Relaxed structures: In3Ga2P3Sb2

Films of In3Ga2P3Sb2 with (010) faces were cut to different thicknesses. Each has the bulk's composition, and bare surfaces. Indices refer to the conventional cell of the ordered crystal (Cm). The in-plane lattice was held at the bulk's, and all atoms relaxed.

In3Ga2P3Sb2 (Cm), relaxed in PBEsol:
{"group": "Cm", "cell": {"a": 13.929, "b": 4.209, "c": 10.29, "beta": 119.15}, "sites": [["Ga", "2a", 0.0889, 0.5, 0.3969], ["Ga", "2a", 0.4135, 0, 0.6245], ["In", "2a", 0.1943, 0, 0.7625], ["In", "2a", 0.3154, 0.5, 0.2151], ["In", "2a", 0.4887, 0.5, 0.0019], ["P", "2a", 0.0121, 0, 0.2653], ["P", "2a", 0.0863, 0.5, 0.6262], ["P", "2a", 0.3998, 0, 0.8459], ["Sb", "2a", 0.1993, 0, 0.0361], ["Sb", "2a", 0.3017, 0.5, 0.4756]]}

The (010) surface of In3Ga2P3Sb2 (Cm), 4.2 Å film, relaxed in HSE06:
20
Lattice="12.7193 0.0001 0 -2.8609 9.9322 0 0 0 15.1046" pbc="T T F"
Sb 2.906 3.335 5.73
Sb 8.821 1.617 6.112
P 4.414 7.448 6.326
P -1.374 9.145 6.476
P 10.23 5.397 6.68
In 3.289 0.882 7.034
In 4.694 5.045 7.052
In 6.085 9.034 7.349
Ga 10.522 3.189 7.389
Ga -1.01 7.052 7.448
Ga 6.78 2.086 7.657
Ga 2.732 8.155 7.716
In 1.156 4.068 7.756
In 12.484 0.079 8.053
In 8.218 5.848 8.07
P 5.301 0.431 8.425
P 6.416 4.179 8.629
P -0.515 2.482 8.778
Sb 1.031 6.583 8.993
Sb 7.835 8.301 9.374

The (010) surface of In3Ga2P3Sb2 (Cm), 4.2 Å film, relaxed in PBEsol:
20
Lattice="12.6598 -0.0002 0 -2.8477 9.8875 0 0 0 15.1046" pbc="T T F"
Sb 2.906 3.313 5.729
Sb 8.777 1.614 6.116
P 4.398 7.413 6.322
P -1.364 9.1 6.448
P 10.187 5.369 6.655
In 3.27 0.878 7.058
In 4.666 5.021 7.081
Ga 10.471 3.178 7.397
Ga -1.012 7.022 7.444
In 6.048 9 7.373
Ga 6.742 2.078 7.66
In 1.142 4.057 7.732
Ga 2.717 8.122 7.707
In 12.419 0.077 8.023
In 8.176 5.821 8.046
P 5.281 0.426 8.45
P 6.39 4.156 8.656
P -0.508 2.469 8.782
Sb 1.024 6.558 8.988
Sb 7.812 8.257 9.376

The (010) surface of In3Ga2P3Sb2 (Cm), 4.2 Å film, relaxed in r2SCAN:
20
Lattice="12.7218 -0.0039 0 -2.8646 9.9351 0 0 0 15.1046" pbc="T T F"
Sb 2.903 3.329 5.717
Sb 8.828 1.622 6.118
P 4.412 7.45 6.334
P -1.378 9.137 6.482
P 10.24 5.395 6.691
In 3.284 0.882 7.04
In 4.686 5.04 7.051
Ga 10.525 3.192 7.394
In 6.082 9.04 7.36
Ga -1.012 7.053 7.454
Ga 6.782 2.084 7.651
In 1.154 4.074 7.745
Ga 2.732 8.161 7.71
In 12.48 0.07 8.053
In 8.212 5.848 8.065
P 5.311 0.43 8.414
P 6.415 4.167 8.623
P -0.516 2.484 8.771
Sb 1.035 6.591 8.987
Sb 7.831 8.295 9.387

The (010) surface of In3Ga2P3Sb2 (Cm), 6.3 Å film, relaxed in HSE06:
30
Lattice="12.7193 0.0001 0 -2.8609 9.9322 0 0 0 17.2092" pbc="T T F"
Sb 2.788 3.338 5.987
Sb 8.378 1.855 6.192
P -1.421 9.269 6.347
P 10.072 5.4 6.378
P 4.03 7.486 6.429
In 5.926 9.089 6.748
In 3.466 0.767 6.84
In 4.772 5.105 6.852
Ga -1.059 7.038 6.928
Ga 10.527 3.199 6.994
P 5.293 0.374 8.605
Ga 7.117 2.014 8.605
P -0.59 2.455 8.605
In 1.632 3.78 8.605
P 6.497 4.35 8.605
In 8.743 5.655 8.605
Sb 0.901 6.513 8.605
Ga 3.145 7.987 8.605
Sb 7.872 8.316 8.605
In -2.558 9.899 8.605
Ga 10.527 3.199 10.215
Ga -1.059 7.038 10.281
In 3.466 0.767 10.369
In 4.772 5.105 10.357
In 5.926 9.089 10.461
P 10.072 5.4 10.832
P 4.03 7.486 10.78
P -1.421 9.269 10.863
Sb 8.378 1.855 11.017
Sb 2.788 3.338 11.222

The (010) surface of In3Ga2P3Sb2 (Cm), 6.3 Å film, relaxed in PBEsol:
30
Lattice="12.6598 -0.0002 0 -2.8477 9.8875 0 0 0 17.2092" pbc="T T F"
Sb 2.769 3.325 5.986
Sb 8.331 1.863 6.204
P -1.431 9.228 6.337
P 10.028 5.369 6.366
P 3.984 7.453 6.425
In 5.88 9.052 6.775
In 3.443 0.762 6.858
In 4.746 5.085 6.873
Ga -1.063 7.011 6.947
Ga 10.479 3.183 7.02
P 5.278 0.371 8.605
Ga 7.089 1.995 8.605
P -0.565 2.443 8.605
In 1.658 3.759 8.605
P 6.482 4.325 8.605
In 8.737 5.606 8.605
Sb 0.905 6.49 8.605
Ga 3.148 7.955 8.605
Sb 7.845 8.266 8.605
In -2.523 9.853 8.605
Ga 10.479 3.183 10.189
In 4.746 5.085 10.336
Ga -1.063 7.011 10.262
In 3.443 0.762 10.351
In 5.88 9.052 10.435
P 10.028 5.369 10.844
P 3.984 7.453 10.785
P -1.431 9.228 10.872
Sb 8.331 1.863 11.005
Sb 2.769 3.325 11.223

The (010) surface of In3Ga2P3Sb2 (Cm), 6.3 Å film, relaxed in r2SCAN:
30
Lattice="12.7218 -0.0039 0 -2.8646 9.9351 0 0 0 17.2092" pbc="T T F"
Sb 2.783 3.334 5.98
Sb 8.379 1.863 6.193
P -1.424 9.26 6.343
P 10.084 5.397 6.376
P 4.017 7.489 6.432
In 5.917 9.093 6.747
In 3.47 0.761 6.836
In 4.768 5.105 6.85
Ga -1.061 7.039 6.932
Ga 10.527 3.201 6.998
P 5.303 0.374 8.605
Ga 7.119 2.012 8.605
P -0.595 2.458 8.605
In 1.638 3.778 8.605
P 6.499 4.344 8.605
In 8.75 5.65 8.605
Sb 0.9 6.517 8.605
Ga 3.143 7.993 8.605
Sb 7.867 8.314 8.605
In -2.558 9.901 8.605
Ga 10.527 3.201 10.211
Ga -1.061 7.039 10.277
In 3.47 0.761 10.373
In 4.768 5.105 10.359
In 5.917 9.093 10.462
P 10.084 5.397 10.833
P 4.017 7.489 10.778
P -1.424 9.26 10.866
Sb 8.379 1.863 11.016
Sb 2.783 3.334 11.23

The (010) surface of In3Ga2P3Sb2 (Cm), 8.4 Å film, relaxed in HSE06:
40
Lattice="12.7193 0.0001 0 -2.8609 9.9322 0 0 0 19.3138" pbc="T T F"
Sb 2.862 3.345 5.861
Sb 8.357 1.831 6.117
P -1.45 9.296 6.326
P 10.102 5.401 6.381
P 4.02 7.478 6.51
In 3.393 0.806 6.944
In 5.889 9.109 6.889
In 4.721 5.102 7.009
Ga -1.102 7.093 7.02
Ga 10.434 3.193 7.075
In 1.426 3.883 8.255
Ga 7.014 2.006 8.447
In 0.207 0.025 8.492
In 8.694 5.672 8.498
P -0.679 2.479 8.639
Ga 3.067 8.016 8.605
P 5.223 0.385 8.655
P 6.485 4.344 8.665
Sb 0.8 6.582 8.715
Sb 7.831 8.312 8.693
Sb 8.59 1.616 10.598
Sb 2.902 3.346 10.621
P -1.305 9.31 10.649
Ga 10.857 3.05 10.709
P 10.152 5.352 10.659
P 4.25 7.445 10.675
In 3.765 0.706 10.816
In 5.137 4.991 10.822
Ga -0.776 6.972 10.867
In 6.356 8.849 11.059
Ga 2.644 8.159 12.239
In 12.511 0.136 12.305
Ga 6.688 2.127 12.294
In 0.959 4.142 12.425
In 8.322 5.772 12.37
P 11.81 2.512 12.804
P 5.173 0.434 12.933
P 6.34 4.33 12.987
Sb 0.567 6.797 13.196
Sb 7.791 8.311 13.453

The (010) surface of In3Ga2P3Sb2 (Cm), 8.4 Å film, relaxed in PBEsol:
40
Lattice="12.6598 -0.0002 0 -2.8477 9.8875 0 0 0 19.3138" pbc="T T F"
Sb 2.855 3.322 5.86
Sb 8.3 1.84 6.135
P -1.455 9.257 6.326
P 10.061 5.377 6.371
P 3.982 7.444 6.516
In 5.844 9.08 6.927
In 3.37 0.799 6.979
In 4.69 5.077 7.039
Ga -1.103 7.067 7.04
Ga 10.376 3.183 7.098
In 1.429 3.865 8.244
In 0.217 0.027 8.501
Ga 6.978 1.989 8.462
In 8.666 5.634 8.492
P -0.67 2.468 8.64
Ga 3.069 7.98 8.62
P 5.206 0.377 8.673
P 6.464 4.317 8.674
Sb 0.807 6.558 8.721
Sb 7.798 8.268 8.708
Sb 8.56 1.614 10.593
Sb 2.892 3.324 10.606
P 10.112 5.32 10.641
P -1.29 9.26 10.64
Ga 10.823 3.036 10.694
P 4.236 7.411 10.674
In 3.76 0.69 10.822
In 5.123 4.971 10.813
Ga -0.776 6.933 10.852
In 6.335 8.809 11.07
Ga 2.622 8.127 12.216
In 12.444 0.134 12.275
Ga 6.651 2.123 12.273
In 8.276 5.743 12.335
In 0.938 4.136 12.387
P 11.736 2.5 12.798
P 5.155 0.433 12.943
P 6.299 4.313 12.988
Sb 0.547 6.784 13.179
Sb 7.761 8.265 13.454

The (010) surface of In3Ga2P3Sb2 (Cm), 8.4 Å film, relaxed in r2SCAN:
40
Lattice="12.7218 -0.0039 0 -2.8646 9.9351 0 0 0 19.3138" pbc="T T F"
Sb 2.861 3.34 5.851
Sb 8.352 1.842 6.123
P -1.454 9.288 6.326
P 10.114 5.4 6.38
P 4.007 7.48 6.519
In 3.397 0.8 6.94
In 5.878 9.117 6.889
In 4.719 5.099 7.007
Ga -1.103 7.094 7.021
Ga 10.435 3.197 7.072
In 1.429 3.881 8.251
In 0.207 0.026 8.493
Ga 7.016 2.003 8.456
In 8.699 5.666 8.497
P -0.686 2.483 8.632
Ga 3.066 8.02 8.612
P 5.232 0.383 8.655
P 6.487 4.336 8.664
Sb 0.801 6.585 8.71
Sb 7.827 8.308 8.688
Sb 8.594 1.616 10.604
Sb 2.898 3.342 10.626
Ga 10.859 3.051 10.701
P 10.16 5.349 10.659
P 4.242 7.449 10.681
P -1.306 9.306 10.65
In 3.77 0.701 10.817
In 5.136 4.992 10.821
Ga -0.778 6.972 10.857
In 6.357 8.847 11.063
Ga 2.642 8.166 12.241
In 12.512 0.13 12.307
Ga 6.69 2.125 12.293
In 0.949 4.151 12.425
In 8.326 5.765 12.374
P 11.801 2.51 12.795
P 5.186 0.434 12.934
P 6.339 4.319 12.988
Sb 0.558 6.812 13.19
Sb 7.79 8.305 13.463
